Relaxed structures: MgS

Films of MgS with (10-10) faces were cut to different thicknesses. Each has the bulk's composition, and bare surfaces. The in-plane lattice was held at the bulk's, and all atoms relaxed.

The (10-10) surface of MgS (P63mc), 3.5 Å film, relaxed in PBEsol (VASP):
8
Lattice="4.0086 0 0 0 12.9583 0 0 0 15.3138" pbc="T T F"
S 0 12.016 6.116
Mg 2.004 0.148 6.732
Mg 0 9.853 7.048
S 2.004 8.76 7.585
S 2.004 2.28 7.729
Mg 0 3.373 8.265
Mg 2.004 6.627 8.582
S 0 5.537 9.198

The (10-10) surface of MgS (P63mc), 6.9 Å film, relaxed in PBEsol (VASP):
16
Lattice="4.0086 0 0 0 12.9583 0 0 0 18.7846" pbc="T T F"
S 0 12.087 6.039
Mg 0 9.967 7.005
Mg 2.004 12.871 7.067
S 2.004 8.795 7.57
S 2.004 2.161 7.995
Mg 0 3.235 8.78
Mg 2.004 6.874 9.015
S 0 5.562 9.241
S 2.004 12.041 9.544
Mg 0 0.395 9.77
Mg 2.004 9.714 10.005
S 0 8.64 10.789
S 0 2.316 11.215
Mg 0 6.392 11.718
Mg 2.004 3.488 11.78
S 2.004 5.608 12.746

The (10-10) surface of MgS (P63mc), 10.4 Å film, relaxed in PBEsol (VASP):
24
Lattice="4.0086 0 0 0 12.9583 0 0 0 22.2554" pbc="T T F"
S 0 12.223 6.237
Mg 2.004 0.184 7.241
Mg 0 10.13 7.177
S 2.004 2.574 7.55
S 2.004 8.823 7.7
Mg 2.004 6.5 8.288
Mg 0 3.047 8.709
S 0 5.548 9.091
S 2.004 12.042 9.668
Mg 2.004 9.649 10.102
Mg 0 12.825 10.807
S 0 2.304 11.105
S 0 8.783 11.15
Mg 0 6.346 11.449
Mg 2.004 3.169 12.154
S 2.004 5.563 12.587
S 0 12.027 13.164
Mg 0 9.526 13.546
Mg 2.004 0.021 13.968
S 2.004 2.344 14.556
S 2.004 9.053 14.705
Mg 2.004 6.663 15.014
Mg 0 3.651 15.078
S 0 5.744 16.018
